Orthorhombic WRuCo from first principles

This crystal was derived from TiRuCo (Imma; itself made from NbCo2 by substitution) by replacing Ti by W.

Method
VASP relaxed the cell in LDA, with PBE PAW potentials (Co, Ru_pv, W_sv), a 450 eV cutoff, Gaussian smearing of 0.1 eV. A copy was also relaxed with the machine-learned potential SevenNet-l3i5.

Computing times, on virtual CPUs of a shared server
Method | k-points | One run
LDA (VASP) | 10×10×10 | 2.7 min on 2 CPUs
SevenNet-l3i5 | n/a | under 1 s on 1 CPU
One run is the wall time to compute the 6-atom cell from scratch, at fixed geometry with those k-points, plus any analysis of its bands, orbitals and charges, which differs between methods.

A machine-learned potential finds that this structure, once disturbed, distorts and gains at least 173 meV per atom. The density of states is a broadened average over interpolated bands, and can be 20% or more from the value at the Fermi level itself. The properties listed below are for a state with no moment on Co.

Structure
data_WRuCo
_symmetry_space_group_name_H-M 'Imma'
_symmetry_Int_Tables_number 74
_cell_length_a 4.687
_cell_length_b 4.904
_cell_length_c 6.729
_cell_angle_alpha 90
_cell_angle_beta 90
_cell_angle_gamma 90
loop_
_atom_site_label
_atom_site_fract_x
_atom_site_fract_y
_atom_site_fract_z
W1 0 0.25 0.6168
Co1 0.25 0.25 0.25
Ru1 0 0 0

Properties
Formation energy (eV/atom): LDA gives 0.129, SevenNet-l3i5 gives 0.028
Volume per atom (Å³): LDA gives 12.89, SevenNet-l3i5 gives 13.37
Bulk modulus (GPa): SevenNet-l3i5 gives 302
Density of states within 0.4 eV of E_F (states/eV per atom): LDA gives 1.38

It has no band gap in LDA, and the states at the Fermi level are mainly Co d and Ru d.

Stability
At 0 K, SevenNet-l3i5 finds a vibration that is very soft or unstable. In LDA it is unstable against its elements.